Relaxed structures: CoB

Films of CoB with (100) faces were cut to different thicknesses. Each has the bulk's composition, and bare surfaces. The in-plane lattice was held at the bulk's, and all atoms relaxed.

The (100) surface of CoB (Pnma), 5.1 Å film, relaxed in PBEsol (GPAW):
8
Lattice="3.0537 0 0 0 3.8914 0 0 0 17.332" pbc="T T F"
Co 0.763 1.431 6.663
B 0.763 3.39 7.261
B 2.29 0.46 7.404
Co 2.29 2.501 8.263
Co 0.763 0.556 9.069
B 0.763 2.406 9.928
B 2.29 1.444 10.071
Co 2.29 3.377 10.669

The (100) surface of CoB (Pnma), 7.6 Å film, relaxed in PBEsol (GPAW):
12
Lattice="3.0537 0 0 0 3.8914 0 0 0 19.8709" pbc="T T F"
Co 0.763 1.401 6.646
B 0.763 3.361 7.259
B 2.29 0.425 7.41
Co 2.29 2.454 8.262
Co 0.763 0.514 9.048
B 0.763 2.448 9.775
B 2.29 1.444 10.096
Co 2.29 3.377 10.823
Co 0.763 1.438 11.609
B 0.763 3.466 12.461
B 2.29 0.53 12.612
Co 2.29 2.491 13.225

The (100) surface of CoB (Pnma), 10.2 Å film, relaxed in PBEsol (GPAW):
16
Lattice="3.0537 0 0 0 3.8914 0 0 0 22.4099" pbc="T T F"
Co 0.763 1.415 6.64
B 0.763 3.375 7.254
B 2.29 0.438 7.403
Co 2.29 2.468 8.259
Co 0.763 0.53 9.042
B 0.763 2.463 9.761
B 2.29 1.47 10.09
Co 2.29 3.408 10.83
Co 0.763 1.462 11.58
B 0.763 3.415 12.32
B 2.29 0.517 12.649
Co 2.29 2.475 13.368
Co 0.763 0.522 14.151
B 0.763 2.384 15.007
B 2.29 1.429 15.156
Co 2.29 3.36 15.77

The (100) surface of CoB (Pnma), 12.7 Å film, relaxed in PBEsol (GPAW):
20
Lattice="3.0537 0 0 0 3.8914 0 0 0 24.9488" pbc="T T F"
Co 0.763 1.397 6.636
B 0.763 3.357 7.25
B 2.29 0.42 7.398
Co 2.29 2.45 8.254
Co 0.763 0.511 9.039
B 0.763 2.445 9.756
B 2.29 1.452 10.084
Co 2.29 3.389 10.826
Co 0.763 1.445 11.575
B 0.763 3.399 12.307
B 2.29 0.492 12.641
Co 2.29 2.446 13.374
Co 0.763 0.502 14.123
B 0.763 2.439 14.865
B 2.29 1.447 15.193
Co 2.29 3.38 15.91
Co 0.763 1.441 16.695
B 0.763 3.471 17.551
B 2.29 0.534 17.699
Co 2.29 2.494 18.313
